Relaxed structures: ScV2

Biaxial strain was applied to ScV2 in the (0001) plane. Positive strain is tensile. The atoms and the rest of the lattice relaxed, so that the only stress is the imposed one.

ScV2 (P6/mmm), relaxed in r2SCAN (our DFT code):
{"group": "P6/mmm", "cell": {"a": 4.521, "c": 2.775}, "sites": [["Sc", "1a", 0, 0, 0], ["V", "2d", "1/3", "2/3", 0.5]]}

ScV2 (P6/mmm), relaxed in optPBE-vdW (VASP):
{"group": "P6/mmm", "cell": {"a": 4.517, "c": 2.805}, "sites": [["Sc", "1a", 0, 0, 0], ["V", "2d", "1/3", "2/3", 0.5]]}

ScV2 (P6/mmm), relaxed in rSCAN (VASP):
{"group": "P6/mmm", "cell": {"a": 4.518, "c": 2.778}, "sites": [["Sc", "1a", 0, 0, 0], ["V", "2d", "1/3", "2/3", 0.5]]}

ScV2 (P6/mmm), +1% biaxial strain in the (0001) plane, relaxed in r2SCAN (our DFT code):
{"group": "P6/mmm", "cell": {"a": 4.566, "c": 2.755}, "sites": [["Sc", "1a", 0, 0, 0], ["V", "2d", "1/3", "2/3", 0.5]]}

ScV2 (P6/mmm), +1% biaxial strain in the (0001) plane, relaxed in PBEsol (GPAW):
{"group": "P6/mmm", "cell": {"a": 4.506, "c": 2.752}, "sites": [["Sc", "1a", 0, 0, 0], ["V", "2d", "1/3", "2/3", 0.5]]}

ScV2 (P6/mmm), +1% biaxial strain in the (0001) plane, relaxed in optPBE-vdW (VASP):
{"group": "P6/mmm", "cell": {"a": 4.562, "c": 2.784}, "sites": [["Sc", "1a", 0, 0, 0], ["V", "2d", "1/3", "2/3", 0.5]]}

ScV2 (P6/mmm), +1% biaxial strain in the (0001) plane, relaxed in rSCAN (VASP):
{"group": "P6/mmm", "cell": {"a": 4.563, "c": 2.76}, "sites": [["Sc", "1a", 0, 0, 0], ["V", "2d", "1/3", "2/3", 0.5]]}

ScV2 (P6/mmm), +1% biaxial strain in the (0001) plane, relaxed in HSE06 (our DFT code):
{"group": "P6/mmm", "cell": {"a": 4.567, "c": 2.73}, "sites": [["Sc", "1a", 0, 0, 0], ["V", "2d", "1/3", "2/3", 0.5]]}

ScV2 (P6/mmm), +1% biaxial strain in the (0001) plane, relaxed in LDA (CP2K):
{"group": "P6/mmm", "cell": {"a": 4.453, "c": 2.708}, "sites": [["Sc", "1a", 0, 0, 0], ["V", "2d", "1/3", "2/3", 0.5]]}

ScV2 (P6/mmm), +2% biaxial strain in the (0001) plane, relaxed in r2SCAN (our DFT code):
{"group": "P6/mmm", "cell": {"a": 4.612, "c": 2.737}, "sites": [["Sc", "1a", 0, 0, 0], ["V", "2d", "1/3", "2/3", 0.5]]}

ScV2 (P6/mmm), +2% biaxial strain in the (0001) plane, relaxed in PBEsol (GPAW):
{"group": "P6/mmm", "cell": {"a": 4.551, "c": 2.731}, "sites": [["Sc", "1a", 0, 0, 0], ["V", "2d", "1/3", "2/3", 0.5]]}

ScV2 (P6/mmm), +2% biaxial strain in the (0001) plane, relaxed in optPBE-vdW (VASP):
{"group": "P6/mmm", "cell": {"a": 4.608, "c": 2.765}, "sites": [["Sc", "1a", 0, 0, 0], ["V", "2d", "1/3", "2/3", 0.5]]}

ScV2 (P6/mmm), +2% biaxial strain in the (0001) plane, relaxed in rSCAN (VASP):
{"group": "P6/mmm", "cell": {"a": 4.608, "c": 2.742}, "sites": [["Sc", "1a", 0, 0, 0], ["V", "2d", "1/3", "2/3", 0.5]]}

ScV2 (P6/mmm), +2% biaxial strain in the (0001) plane, relaxed in HSE06 (our DFT code):
{"group": "P6/mmm", "cell": {"a": 4.612, "c": 2.716}, "sites": [["Sc", "1a", 0, 0, 0], ["V", "2d", "1/3", "2/3", 0.5]]}

ScV2 (P6/mmm), +2% biaxial strain in the (0001) plane, relaxed in LDA (CP2K):
{"group": "P6/mmm", "cell": {"a": 4.497, "c": 2.686}, "sites": [["Sc", "1a", 0, 0, 0], ["V", "2d", "1/3", "2/3", 0.5]]}

ScV2 (P6/mmm), +3% biaxial strain in the (0001) plane, relaxed in r2SCAN (our DFT code):
{"group": "P6/mmm", "cell": {"a": 4.657, "c": 2.72}, "sites": [["Sc", "1a", 0, 0, 0], ["V", "2d", "1/3", "2/3", 0.5]]}

ScV2 (P6/mmm), +3% biaxial strain in the (0001) plane, relaxed in PBEsol (GPAW):
{"group": "P6/mmm", "cell": {"a": 4.596, "c": 2.711}, "sites": [["Sc", "1a", 0, 0, 0], ["V", "2d", "1/3", "2/3", 0.5]]}

ScV2 (P6/mmm), +3% biaxial strain in the (0001) plane, relaxed in optPBE-vdW (VASP):
{"group": "P6/mmm", "cell": {"a": 4.653, "c": 2.747}, "sites": [["Sc", "1a", 0, 0, 0], ["V", "2d", "1/3", "2/3", 0.5]]}

ScV2 (P6/mmm), +3% biaxial strain in the (0001) plane, relaxed in LDA (ABINIT):
{"group": "P6/mmm", "cell": {"a": 4.529, "c": 2.669}, "sites": [["Sc", "1a", 0, 0, 0], ["V", "2d", "1/3", "2/3", 0.5]]}

ScV2 (P6/mmm), +3% biaxial strain in the (0001) plane, relaxed in rSCAN (VASP):
{"group": "P6/mmm", "cell": {"a": 4.653, "c": 2.727}, "sites": [["Sc", "1a", 0, 0, 0], ["V", "2d", "1/3", "2/3", 0.5]]}

ScV2 (P6/mmm), +3% biaxial strain in the (0001) plane, relaxed in HSE06 (our DFT code):
{"group": "P6/mmm", "cell": {"a": 4.657, "c": 2.701}, "sites": [["Sc", "1a", 0, 0, 0], ["V", "2d", "1/3", "2/3", 0.5]]}

ScV2 (P6/mmm), +3% biaxial strain in the (0001) plane, other dimensions held, relaxed in r2SCAN (our DFT code):
{"group": "P6/mmm", "cell": {"a": 4.657, "c": 2.775}, "sites": [["Sc", "1a", 0, 0, 0], ["V", "2d", "1/3", "2/3", 0.5]]}

ScV2 (P6/mmm), +3% biaxial strain in the (0001) plane, other dimensions held, relaxed in PBEsol (GPAW):
{"group": "P6/mmm", "cell": {"a": 4.596, "c": 2.775}, "sites": [["Sc", "1a", 0, 0, 0], ["V", "2d", "1/3", "2/3", 0.5]]}

ScV2 (P6/mmm), +3% biaxial strain in the (0001) plane, other dimensions held, relaxed in optPBE-vdW (VASP):
{"group": "P6/mmm", "cell": {"a": 4.653, "c": 2.805}, "sites": [["Sc", "1a", 0, 0, 0], ["V", "2d", "1/3", "2/3", 0.5]]}

ScV2 (P6/mmm), +3% biaxial strain in the (0001) plane, other dimensions held, relaxed in rSCAN (VASP):
{"group": "P6/mmm", "cell": {"a": 4.653, "c": 2.778}, "sites": [["Sc", "1a", 0, 0, 0], ["V", "2d", "1/3", "2/3", 0.5]]}

ScV2 (P6/mmm), +3% biaxial strain in the (0001) plane, other dimensions held, relaxed in HSE06 (our DFT code):
{"group": "P6/mmm", "cell": {"a": 4.657, "c": 2.747}, "sites": [["Sc", "1a", 0, 0, 0], ["V", "2d", "1/3", "2/3", 0.5]]}

ScV2 (P6/mmm), +3% biaxial strain in the (0001) plane, other dimensions held, relaxed in LDA (CP2K):
{"group": "P6/mmm", "cell": {"a": 4.541, "c": 2.732}, "sites": [["Sc", "1a", 0, 0, 0], ["V", "2d", "1/3", "2/3", 0.5]]}
